Relaxed structures: In5Ga3As3Sb5

In In5Ga3As3Sb5, one As atom in 6 (site 1 of 3) was replaced by Si, S or Te. All runs used one cell of 32 atoms, in which the atoms and the lattice relaxed.

In5Ga3As3Sb5 (Cm), relaxed in r2SCAN+D3(BJ)-ATM:
{"group": "Cm", "cell": {"a": 28.855, "b": 4.381, "c": 7.603, "beta": 94.97}, "sites": [["As", "2a", 0.0222, 0.5, 0.8441], ["As", "2a", 0.2819, 0.5, 0.5994], ["As", "2a", 0.4092, 0.5, 0.975], ["Ga", "2a", 0.3844, 0, 0.1154], ["Ga", "2a", 0.4951, 0.5, 0.9869], ["Ga", "2a", 0.4996, 0, 0.5147], ["In", "2a", 0.1146, 0.5, 0.8748], ["In", "2a", 0.1222, 0, 0.37], ["In", "2a", 0.2511, 0, 0.7453], ["In", "2a", 0.2571, 0.5, 0.2597], ["In", "2a", 0.3738, 0.5, 0.6377], ["Sb", "2a", 0.0252, 0, 0.3397], ["Sb", "2a", 0.1535, 0, 0.7213], ["Sb", "2a", 0.1593, 0.5, 0.2128], ["Sb", "2a", 0.2926, 0, 0.0915], ["Sb", "2a", 0.4083, 0, 0.4616]]}

In5Ga3As3Sb5 (started in Cm), relaxed in HSE06:
32
Lattice="-0.0015 8.7983 -0.0016 -0.6693 4.3979 7.6026 14.4988 -2.202 0.0113" pbc="T T T"
Ga 0.131 4.399 0.097
Ga 0.13 8.798 0.096
As 2.623 0 0.194
As 2.623 4.399 0.193
In 11.074 -0.002 0.962
In 11.073 4.397 0.961
As 13.732 -0.003 1.197
As 13.731 4.396 1.196
In 7.04 2.198 1.948
In 7.039 6.597 1.947
Sb 9.852 2.198 2.127
Sb 9.851 6.597 2.126
In 3.416 4.398 2.76
In 3.416 8.797 2.759
As 6.05 4.397 3.056
As 6.05 8.797 3.055
Ga -0.313 2.199 3.692
Ga -0.314 6.598 3.691
Sb 2.301 2.199 4.089
Sb 2.3 6.598 4.088
In 10.531 2.197 4.792
In 10.53 6.596 4.792
Sb 13.317 2.196 5.028
Sb 13.316 6.596 5.027
In 6.561 4.397 5.636
In 6.561 8.796 5.635
Sb 9.363 4.397 5.987
Sb 9.362 8.796 5.986
Ga 2.778 6.597 6.723
Ga 2.778 10.996 6.722
Sb 5.426 6.597 6.912
Sb 5.426 10.996 6.911

Si substituting for As (site 1 of 3) in In5Ga3As3Sb5 (Cm), 1 in 6, relaxed in r2SCAN:
32
Lattice="0.0004 8.7178 0.0029 -0.6829 4.3613 7.6143 14.532 -2.1788 -0.0143" pbc="T T T"
Ga 0.203 4.36 0.13
Ga 0.151 8.717 0.121
As 2.634 0 0.169
Si 2.61 4.359 0.178
In 11.142 -0.007 0.956
In 11.131 4.369 0.952
As 13.781 -0.001 1.18
As 13.774 4.361 1.179
In 7.036 2.185 1.919
In 7.018 6.535 1.923
Sb 9.859 2.178 2.11
Sb 9.835 6.541 2.111
In 3.419 4.359 2.641
In 3.387 8.72 2.745
As 6.045 4.356 3.065
As 6.032 8.722 3.051
Ga -0.282 2.17 3.688
Ga -0.286 6.55 3.688
Sb 2.316 2.217 4.118
Sb 2.315 6.502 4.118
In 10.591 2.177 4.778
In 10.595 6.546 4.769
Sb 13.37 2.18 5.02
Sb 13.368 6.542 5.034
In 6.58 4.362 5.633
In 6.546 8.72 5.633
Sb 9.381 4.364 5.987
Sb 9.357 8.717 5.986
Ga 2.711 6.609 6.774
Ga 2.712 10.833 6.776
Sb 5.379 6.529 6.903
Sb 5.379 10.911 6.903

Si substituting for As (site 1 of 3) in In5Ga3As3Sb5 (Cm), 1 in 6, relaxed in PBEsol (doubtful: it relaxed to a cell whose proportions differ from the given one's by over 8%):
32
Lattice="0.0013 8.6896 0.0066 -0.6777 4.3505 7.5771 14.4567 -2.1704 -0.0129" pbc="T T T"
Ga 0.194 4.347 0.133
Ga 0.144 8.689 0.124
As 2.623 0 0.169
Si 2.598 4.345 0.182
In 11.085 -0.005 0.955
In 11.075 4.357 0.952
As 13.711 0.003 1.171
As 13.703 4.347 1.173
In 7.002 2.18 1.908
In 6.984 6.516 1.912
Sb 9.808 2.172 2.1
Sb 9.786 6.521 2.102
In 3.404 4.348 2.635
In 3.37 8.693 2.739
As 6.005 8.695 3.035
As 6.018 4.344 3.05
Ga -0.283 2.164 3.668
Ga -0.288 6.531 3.671
Sb 2.311 2.214 4.099
Sb 2.309 6.481 4.1
In 10.541 2.172 4.76
In 10.544 6.53 4.751
Sb 13.309 2.175 4.998
Sb 13.306 6.524 5.017
In 6.552 4.352 5.609
In 6.511 8.694 5.608
Sb 9.336 4.353 5.96
Sb 9.307 8.691 5.961
Ga 2.69 6.588 6.746
Ga 2.691 10.806 6.75
Sb 5.349 6.509 6.869
Sb 5.349 10.88 6.869

Si substituting for As (site 1 of 3) in In5Ga3As3Sb5 (Cm), 1 in 6, relaxed in HSE06:
32
Lattice="-0.004 8.7302 -0.0122 -0.6748 4.3547 7.5644 14.5766 -2.1892 0.013" pbc="T T T"
Ga 0.212 4.366 0.117
Ga 0.157 8.729 0.101
As 2.647 0 0.174
Si 2.622 4.367 0.177
In 11.172 -0.021 0.974
In 11.16 4.366 0.962
As 13.807 -0.011 1.191
As 13.799 4.361 1.183
In 7.059 2.177 1.921
In 7.036 6.537 1.917
Sb 9.882 2.174 2.101
Sb 9.853 6.543 2.095
In 3.435 4.355 2.64
In 3.394 8.724 2.733
As 6.062 4.355 3.048
As 6.043 8.727 3.029
Ga -0.272 2.167 3.671
Ga -0.277 6.553 3.665
Sb 2.33 2.214 4.086
Sb 2.328 6.504 4.079
In 10.628 2.165 4.769
In 10.63 6.538 4.752
Sb 13.402 2.17 5.005
Sb 13.396 6.538 5.011
In 6.614 4.353 5.612
In 6.579 8.719 5.605
Sb 9.39 8.717 5.947
Sb 9.413 4.358 5.957
Ga 2.741 6.601 6.731
Ga 2.738 10.838 6.723
Sb 5.414 6.526 6.86
Sb 5.409 10.914 6.853

S substituting for As (site 1 of 3) in In5Ga3As3Sb5 (Cm), 1 in 6, relaxed in r2SCAN:
32
Lattice="0.0021 8.9021 -0.0026 -0.6497 4.4487 7.5756 14.3843 -2.2221 0.0355" pbc="T T T"
Ga 0.136 4.449 0.076
Ga 0.12 8.901 0.095
As 2.59 0 0.216
S 2.58 4.454 0.175
In 11.01 0.015 0.964
In 11.019 4.439 0.976
As 13.676 0.011 1.202
As 13.682 4.444 1.203
In 6.999 2.215 1.941
In 7.03 6.689 1.94
Sb 9.805 2.227 2.13
Sb 9.846 6.679 2.129
In 3.383 4.45 2.782
In 3.409 8.899 2.767
As 6.018 4.457 3.006
As 6.038 8.899 3.046
Ga -0.312 2.237 3.671
Ga -0.307 6.662 3.669
Sb 2.292 2.213 4.092
Sb 2.293 6.687 4.092
In 10.441 2.232 4.811
In 10.46 6.672 4.82
Sb 13.233 2.229 5.029
Sb 13.264 6.677 5.01
In 6.448 4.453 5.615
In 6.506 8.901 5.634
Sb 9.271 4.455 5.971
Sb 9.309 8.902 5.979
Ga 2.705 6.627 6.757
Ga 2.714 11.177 6.753
Sb 5.353 6.69 6.894
Sb 5.365 11.116 6.896

S substituting for As (site 1 of 3) in In5Ga3As3Sb5 (Cm), 1 in 6, relaxed in PBEsol (doubtful: it relaxed to a cell whose proportions differ from the given one's by over 8%):
32
Lattice="0.0013 8.8554 -0.0001 -0.6447 4.4275 7.5439 14.3145 -2.2117 0.039" pbc="T T T"
Ga 0.134 4.427 0.074
Ga 0.114 8.855 0.099
As 2.578 0 0.219
S 2.577 4.428 0.176
In 10.958 0.018 0.957
In 10.974 4.412 0.973
As 13.611 0.01 1.194
As 13.621 4.42 1.197
In 6.977 2.202 1.931
In 7.012 6.655 1.93
Sb 9.766 2.216 2.129
Sb 9.812 6.642 2.127
In 3.367 4.43 2.775
In 3.399 8.853 2.758
As 5.994 4.434 2.985
As 6.017 8.85 3.032
Ga 13.992 0.016 3.692
Ga 14.001 4.416 3.691
Sb 2.278 2.196 4.079
Sb 2.28 6.659 4.082
In 10.389 2.225 4.801
In 10.406 6.634 4.811
Sb 13.17 2.219 5.017
Sb 13.198 6.641 4.994
In 6.396 4.431 5.586
In 6.476 8.854 5.61
Sb 9.205 4.431 5.953
Sb 9.261 8.856 5.962
Ga 2.69 6.606 6.736
Ga 2.698 11.107 6.734
Sb 5.327 6.66 6.87
Sb 5.339 11.054 6.873

S substituting for As (site 1 of 3) in In5Ga3As3Sb5 (Cm), 1 in 6, relaxed in HSE06:
32
Lattice="-0.0013 8.8929 -0.0007 -0.6548 4.4459 7.5868 14.3903 -2.2253 0.0291" pbc="T T T"
Ga 0.137 4.446 0.081
Ga 0.128 8.894 0.095
As 2.606 0 0.219
S 2.576 4.446 0.199
In 10.999 0.011 0.964
In 11.004 4.432 0.971
As 13.666 0.006 1.199
As 13.668 4.436 1.199
In 6.99 2.213 1.942
In 7.019 6.676 1.943
Sb 9.798 2.222 2.13
Sb 9.835 6.668 2.132
In 3.382 4.449 2.786
In 3.411 8.891 2.77
As 6.016 4.449 3.022
As 6.037 8.887 3.057
Ga -0.303 2.236 3.678
Ga -0.306 6.656 3.677
Sb 2.303 2.213 4.082
Sb 2.297 6.68 4.082
In 10.443 2.228 4.808
In 10.46 6.661 4.819
Sb 13.233 2.221 5.03
Sb 13.261 6.667 5.016
In 6.459 4.447 5.63
In 6.509 8.89 5.647
Sb 9.282 4.445 5.978
Sb 9.312 8.89 5.979
Ga 2.695 6.628 6.744
Ga 2.702 11.157 6.745
Sb 5.357 6.679 6.903
Sb 5.366 11.104 6.907

Te substituting for As (site 1 of 3) in In5Ga3As3Sb5 (Cm), 1 in 6, relaxed in r2SCAN:
32
Lattice="-0.0001 8.9368 0.0005 -0.6676 4.4688 7.6324 14.5507 -2.2343 0.0173" pbc="T T T"
Ga 14.452 2.235 0.118
Ga 0.089 8.936 0.095
As 2.6 -0.001 0.219
Te 2.65 4.469 0.187
In 11.099 -0.007 0.991
In 11.086 4.476 0.982
As 13.765 -0.019 1.212
As 13.756 4.487 1.209
In 7.072 2.223 1.957
In 7.058 6.714 1.958
Sb 9.896 2.232 2.131
Sb 9.876 6.704 2.13
In 3.465 8.936 2.786
In 3.513 4.469 2.978
As 6.14 4.467 3.078
As 6.091 8.939 3.066
Ga 14.209 0.017 3.723
Ga 14.195 4.452 3.723
Sb 2.29 2.215 4.091
Sb 2.282 6.722 4.09
In 10.563 2.218 4.816
In 10.561 6.72 4.808
Sb 13.366 6.708 5.025
Sb 13.367 2.23 5.051
In 6.672 4.47 5.672
In 6.582 8.936 5.661
Sb 9.468 4.47 6.005
Sb 9.399 8.936 6.011
Ga 2.85 6.51 6.687
Ga 2.852 11.364 6.688
Sb 5.483 6.682 6.921
Sb 5.484 11.192 6.919

Te substituting for As (site 1 of 3) in In5Ga3As3Sb5 (Cm), 1 in 6, relaxed in PBEsol (doubtful: it relaxed to a cell whose proportions differ from the given one's by over 8%):
32
Lattice="0.0001 8.8962 0.0007 -0.6649 4.4487 7.5979 14.4726 -2.2239 0.0154" pbc="T T T"
Ga 14.377 2.225 0.114
Ga 0.083 8.895 0.096
As 2.584 0 0.225
Te 2.64 4.449 0.189
In 11.041 -0.007 0.983
In 11.029 4.455 0.975
As 13.693 -0.019 1.2
As 13.683 4.467 1.197
In 7.038 2.214 1.944
In 7.025 6.683 1.945
Sb 9.846 2.223 2.119
Sb 9.828 6.674 2.12
In 3.452 8.896 2.776
In 3.495 4.45 2.967
As 6.068 8.898 3.05
As 6.114 4.447 3.06
Ga 14.125 0.018 3.701
Ga 14.11 4.431 3.702
Sb 2.275 2.202 4.072
Sb 2.266 6.695 4.071
In 10.503 2.207 4.795
In 10.505 6.689 4.788
Sb 13.296 2.22 5.029
Sb 13.299 6.678 5.001
In 6.629 4.45 5.644
In 6.543 8.896 5.635
Sb 9.412 4.45 5.978
Sb 9.344 8.894 5.985
Ga 2.827 6.484 6.659
Ga 2.83 11.309 6.661
Sb 5.453 6.653 6.889
Sb 5.454 11.141 6.887

Te substituting for As (site 1 of 3) in In5Ga3As3Sb5 (Cm), 1 in 6, relaxed in r2SCAN+D3(BJ)-ATM:
32
Lattice="0 8.8996 0.0005 -0.6623 4.4502 7.596 14.4867 -2.2249 0.0218" pbc="T T T"
Ga 14.387 2.226 0.123
Ga 0.085 8.898 0.097
As 2.585 -0.001 0.221
Te 2.637 4.45 0.186
In 11.057 -0.008 0.989
In 11.044 4.457 0.98
As 13.71 -0.019 1.209
As 13.7 4.469 1.205
In 7.046 2.214 1.947
In 7.031 6.686 1.947
Sb 9.856 2.223 2.123
Sb 9.836 6.677 2.122
In 3.453 8.899 2.773
In 3.501 4.451 2.964
As 6.119 4.449 3.063
As 6.068 8.901 3.052
Ga 14.146 0.017 3.709
Ga 14.131 4.433 3.709
Sb 2.281 2.205 4.072
Sb 2.272 6.695 4.071
In 10.519 2.207 4.799
In 10.518 6.693 4.79
Sb 13.312 2.22 5.034
Sb 13.312 6.68 5.007
In 6.643 4.452 5.648
In 6.55 8.899 5.637
Sb 9.426 4.452 5.981
Sb 9.355 8.898 5.987
Ga 2.831 6.483 6.659
Ga 2.834 11.316 6.66
Sb 5.455 6.654 6.89
Sb 5.456 11.146 6.888

Te substituting for As (site 1 of 3) in In5Ga3As3Sb5 (Cm), 1 in 6, relaxed in HSE06:
32
Lattice="-0.0033 8.9441 0.0012 -0.6666 4.4733 7.6303 14.5355 -2.2414 0.0207" pbc="T T T"
Ga 14.417 2.232 0.125
Ga 0.071 8.943 0.104
As 2.603 -0.005 0.223
Te 2.651 4.469 0.18
In 11.081 -0.01 0.992
In 11.067 4.478 0.986
As 13.746 -0.023 1.213
As 13.735 4.49 1.212
In 7.065 2.224 1.959
In 7.049 6.717 1.959
Sb 9.885 2.232 2.134
Sb 9.863 6.708 2.134
In 3.455 8.942 2.79
In 3.499 4.471 2.965
As 6.128 4.469 3.08
As 6.083 8.944 3.07
Ga 14.189 0.013 3.724
Ga 14.176 4.455 3.725
Sb 2.291 2.217 4.087
Sb 2.282 6.724 4.087
In 10.556 2.217 4.816
In 10.551 6.719 4.809
Sb 13.35 6.71 5.028
Sb 13.354 2.229 5.054
In 6.666 4.471 5.674
In 6.582 8.942 5.664
Sb 9.461 4.469 6.003
Sb 9.398 8.939 6.01
Ga 2.847 6.512 6.69
Ga 2.847 11.371 6.691
Sb 5.488 6.686 6.922
Sb 5.487 11.197 6.921
